Relaxed structures: HfTiZr2O8

In HfTiZr2O8, every Ti atom was replaced by Si, Ge or Nb. Each began in the structure of HfTiZr2O8, and the atoms and the lattice relaxed within its symmetry.

HfGeZr2O8 (I-42m), relaxed in PBEsol (GPAW):
{"group": "I-42m", "cell": {"a": 4.989, "c": 10.408}, "sites": [["Ge", "2a", 0, 0, 0], ["Hf", "2b", 0, 0, 0.5], ["O", "8i", 0.1981, 0.1981, 0.3414], ["O", "8i", 0.2169, 0.2169, 0.0904], ["Zr", "4d", 0, 0.5, 0.25]]}

HfSiZr2O8 (I-42m), held on the lattice of HfTiZr2O8, relaxed in PBEsol (GPAW):
{"group": "I-42m", "cell": {"a": 5.01, "c": 10.352}, "sites": [["Hf", "2b", 0, 0, 0.5], ["O", "8i", 0.1898, 0.1898, 0.3387], ["O", "8i", 0.2038, 0.2038, 0.0845], ["Si", "2a", 0, 0, 0], ["Zr", "4d", 0, 0.5, 0.25]]}
